Relaxed structures: NbFe4B2

The outermost plane of Fe on both faces of a (100) film of NbFe4B2 was replaced by Co, Ru or Os. The film has 35 atoms in its cell. They relaxed, at the in-plane lattice that an earlier step gave it.

A (100) film of NbFe4B2, about 8 Å thick (on the ordered crystal's own axes), spin-polarized, relaxed in PBEsol:
35
Lattice="11.99 0 0 0 3.3485 0 0 0 19.709" pbc="T T F"
Fe 2.054 0 6.352
Fe 9.936 0 6.352
Fe 3.864 1.674 6.402
Fe 8.126 1.674 6.402
B 0.841 1.674 6.691
B 11.149 1.674 6.691
Nb 5.995 0 6.757
Fe 3.808 0 8.117
Fe 8.182 0 8.117
Fe 2.171 1.674 8.166
B 5.105 1.674 8.206
B 6.885 1.674 8.206
Fe 9.818 1.674 8.166
Nb 0 0 8.257
Fe 2.198 0 9.854
Nb 5.995 0 9.854
Fe 9.792 0 9.854
B 0.918 1.674 9.854
Fe 3.828 1.674 9.854
Fe 8.162 1.674 9.854
B 11.072 1.674 9.854
Nb 0 0 11.452
Fe 2.171 1.674 11.543
B 5.105 1.674 11.503
B 6.885 1.674 11.503
Fe 9.818 1.674 11.543
Fe 3.808 0 11.592
Fe 8.182 0 11.592
Nb 5.995 0 12.952
B 0.841 1.674 13.018
B 11.149 1.674 13.018
Fe 3.864 1.674 13.307
Fe 8.126 1.674 13.307
Fe 2.054 0 13.357
Fe 9.936 0 13.357

A (100) film of NbFe4B2, about 8 Å thick (on the ordered crystal's own axes), spin-polarized, relaxed in r2SCAN (doubtful):
35
Lattice="11.99 0 0 0 3.3485 0 0 0 19.709" pbc="T T F"
Fe 2.012 0 6.069
Fe 9.978 0 6.069
Fe 3.859 1.674 6.083
Fe 8.131 1.674 6.083
B 0.817 1.674 6.488
B 11.173 1.674 6.488
Nb 5.995 0 6.578
Fe 3.827 0 7.978
Fe 8.163 0 7.978
Fe 2.114 1.674 8.036
Fe 9.876 1.674 8.036
B 5.143 1.674 8.062
B 6.847 1.674 8.062
Nb 0 0 8.155
Fe 2.143 0 9.854
Nb 5.995 0 9.854
Fe 9.847 0 9.854
B 0.857 1.674 9.854
Fe 3.938 1.674 9.854
Fe 8.052 1.674 9.854
B 11.133 1.674 9.854
Nb 0 0 11.554
B 5.143 1.674 11.647
B 6.847 1.674 11.647
Fe 3.827 0 11.731
Fe 8.163 0 11.731
Fe 2.114 1.674 11.673
Fe 9.876 1.674 11.673
Nb 5.995 0 13.131
B 0.817 1.674 13.221
B 11.173 1.674 13.221
Fe 2.012 0 13.64
Fe 9.978 0 13.64
Fe 3.859 1.674 13.626
Fe 8.131 1.674 13.626

A (100) film of NbFe4B2, about 8 Å thick (on the ordered crystal's own axes), with Co for the outermost Fe, spin-polarized, relaxed in PBEsol:
35
Lattice="11.99 0 0 0 3.3485 0 0 0 20.0072" pbc="T T F"
Co 2.022 0 6.641
Co 9.968 0 6.641
Co 3.914 1.674 6.631
Co 8.076 1.674 6.631
B 0.857 1.674 6.826
B 11.133 1.674 6.826
Nb 5.995 0 6.912
Fe 3.799 0 8.248
Fe 8.191 0 8.248
Fe 2.18 1.674 8.312
B 5.097 1.674 8.348
B 6.893 1.674 8.348
Fe 9.81 1.674 8.312
Nb 0 0 8.393
Fe 2.21 0 10.004
Nb 5.995 0 10.004
Fe 9.78 0 10.004
B 0.917 1.674 10.004
Fe 3.843 1.674 10.004
Fe 8.147 1.674 10.004
B 11.073 1.674 10.004
Nb 0 0 11.614
Fe 2.18 1.674 11.695
B 5.097 1.674 11.659
B 6.893 1.674 11.659
Fe 9.81 1.674 11.695
Fe 3.799 0 11.759
Fe 8.191 0 11.759
Nb 5.995 0 13.096
B 0.857 1.674 13.181
B 11.133 1.674 13.181
Co 2.022 0 13.366
Co 9.968 0 13.366
Co 3.914 1.674 13.377
Co 8.076 1.674 13.377

A (100) film of NbFe4B2, about 8 Å thick (on the ordered crystal's own axes), with Co for the outermost Fe, spin-polarized, relaxed in r2SCAN (doubtful):
35
Lattice="11.99 0 0 0 3.3485 0 0 0 20.0072" pbc="T T F"
Co 2.03 0 6.367
Co 9.96 0 6.367
Co 3.846 1.674 6.372
Co 8.144 1.674 6.372
B 0.815 1.674 6.623
B 11.174 1.674 6.623
Nb 5.995 0 6.737
Fe 3.827 0 8.142
Fe 8.163 0 8.142
Fe 2.1 1.674 8.181
B 5.143 1.674 8.213
B 6.847 1.674 8.213
Fe 9.89 1.674 8.181
Nb 0 0 8.318
Fe 2.15 0 10.004
Nb 5.995 0 10.004
Fe 9.84 0 10.004
B 0.86 1.674 10.004
Fe 3.939 1.674 10.004
Fe 8.051 1.674 10.004
B 11.13 1.674 10.004
Nb 0 0 11.689
Fe 2.1 1.674 11.826
B 5.143 1.674 11.794
B 6.847 1.674 11.794
Fe 9.89 1.674 11.826
Fe 3.827 0 11.865
Fe 8.163 0 11.865
Nb 5.995 0 13.27
B 0.815 1.674 13.385
B 11.174 1.674 13.385
Co 2.03 0 13.64
Co 9.96 0 13.64
Co 3.846 1.674 13.636
Co 8.144 1.674 13.636

A (100) film of NbFe4B2, about 8 Å thick (on the ordered crystal's own axes), with Ru for the outermost Fe, relaxed in PBEsol:
35
Lattice="11.99 0 0 0 3.3485 0 0 0 20.0072" pbc="T T F"
Ru 2.019 0 6.486
Ru 9.971 0 6.486
Ru 4.047 1.674 6.456
Ru 7.943 1.674 6.456
B 0.846 1.674 6.79
B 11.144 1.674 6.79
Nb 5.995 0 6.877
Fe 3.767 0 8.245
Fe 8.223 0 8.245
Fe 2.191 1.674 8.314
Fe 9.799 1.674 8.314
Nb 0 0 8.397
B 5.086 1.674 8.376
B 6.904 1.674 8.376
Fe 2.228 0 10.004
Nb 5.995 0 10.004
Fe 9.762 0 10.004
B 0.917 1.674 10.004
Fe 3.813 1.674 10.004
Fe 8.177 1.674 10.004
B 11.073 1.674 10.004
Nb 0 0 11.611
B 5.086 1.674 11.631
B 6.904 1.674 11.631
Fe 2.191 1.674 11.693
Fe 9.799 1.674 11.693
Fe 3.767 0 11.762
Fe 8.223 0 11.762
Nb 5.995 0 13.13
B 0.846 1.674 13.217
B 11.144 1.674 13.217
Ru 2.019 0 13.521
Ru 9.971 0 13.521
Ru 4.047 1.674 13.551
Ru 7.943 1.674 13.551

A (100) film of NbFe4B2, about 8 Å thick (on the ordered crystal's own axes), with Ru for the outermost Fe, relaxed in r2SCAN (doubtful: the cells may be in different spin or electronic states, so their differences needn't come from the stated change):
35
Lattice="11.99 0 0 0 3.3485 0 0 0 20.0072" pbc="T T F"
Ru 4.054 1.674 6.427
Ru 7.936 1.674 6.427
Ru 2.005 0 6.463
Ru 9.985 0 6.463
B 0.846 1.674 6.769
B 11.144 1.674 6.769
Nb 5.995 0 6.853
Fe 3.765 0 8.23
Fe 8.225 0 8.23
Fe 2.189 1.674 8.307
Fe 9.801 1.674 8.307
Nb 0 0 8.4
B 5.081 1.674 8.366
B 6.909 1.674 8.366
Fe 2.234 0 10.004
Nb 5.995 0 10.004
Fe 9.756 0 10.004
B 0.92 1.674 10.004
Fe 3.813 1.674 10.004
Fe 8.177 1.674 10.004
B 11.07 1.674 10.004
Nb 0 0 11.607
B 5.081 1.674 11.641
B 6.909 1.674 11.641
Fe 2.189 1.674 11.7
Fe 9.801 1.674 11.7
Fe 3.765 0 11.777
Fe 8.225 0 11.777
Nb 5.995 0 13.154
B 0.846 1.674 13.239
B 11.144 1.674 13.239
Ru 2.005 0 13.544
Ru 9.985 0 13.544
Ru 4.054 1.674 13.58
Ru 7.936 1.674 13.58

A (100) film of NbFe4B2, about 8 Å thick (on the ordered crystal's own axes), with Os for the outermost Fe, relaxed in PBEsol:
35
Lattice="11.99 0 0 0 3.3485 0 0 0 20.0072" pbc="T T F"
Os 2.062 0 6.492
Os 9.928 0 6.492
Os 4.025 1.674 6.456
Os 7.965 1.674 6.456
Nb 5.995 0 6.828
B 0.845 1.674 6.755
B 11.145 1.674 6.755
Fe 3.772 0 8.262
Fe 8.218 0 8.262
Fe 2.187 1.674 8.315
Fe 9.803 1.674 8.315
Nb 0 0 8.362
B 5.089 1.674 8.374
B 6.901 1.674 8.374
Fe 2.21 0 10.004
Nb 5.995 0 10.004
Fe 9.78 0 10.004
B 0.919 1.674 10.004
Fe 3.812 1.674 10.004
Fe 8.178 1.674 10.004
B 11.071 1.674 10.004
Nb 0 0 11.646
B 5.089 1.674 11.633
B 6.901 1.674 11.633
Fe 3.772 0 11.745
Fe 8.218 0 11.745
Fe 2.187 1.674 11.692
Fe 9.803 1.674 11.692
Nb 5.995 0 13.179
B 0.845 1.674 13.252
B 11.145 1.674 13.252
Os 2.062 0 13.516
Os 9.928 0 13.516
Os 4.025 1.674 13.551
Os 7.965 1.674 13.551

A (100) film of NbFe4B2, about 8 Å thick (on the ordered crystal's own axes), with Os for the outermost Fe, relaxed in r2SCAN (doubtful: the cells may be in different spin or electronic states, so their differences needn't come from the stated change):
35
Lattice="11.99 0 0 0 3.3485 0 0 0 20.0072" pbc="T T F"
Os 4.027 1.674 6.433
Os 7.963 1.674 6.433
Os 2.052 0 6.474
Os 9.938 0 6.474
B 0.846 1.674 6.733
B 11.144 1.674 6.733
Nb 5.995 0 6.8
Fe 3.769 0 8.248
Fe 8.221 0 8.248
Fe 2.189 1.674 8.309
Fe 9.801 1.674 8.309
Nb 0 0 8.361
B 5.084 1.674 8.363
B 6.906 1.674 8.363
Fe 2.216 0 10.004
Nb 5.995 0 10.004
Fe 9.774 0 10.004
B 0.921 1.674 10.004
Fe 3.811 1.674 10.004
Fe 8.179 1.674 10.004
B 11.069 1.674 10.004
Nb 0 0 11.646
B 5.084 1.674 11.645
B 6.906 1.674 11.645
Fe 2.189 1.674 11.699
Fe 9.801 1.674 11.699
Fe 3.769 0 11.759
Fe 8.221 0 11.759
Nb 5.995 0 13.207
B 0.846 1.674 13.274
B 11.144 1.674 13.274
Os 2.052 0 13.533
Os 9.938 0 13.533
Os 4.027 1.674 13.575
Os 7.963 1.674 13.575
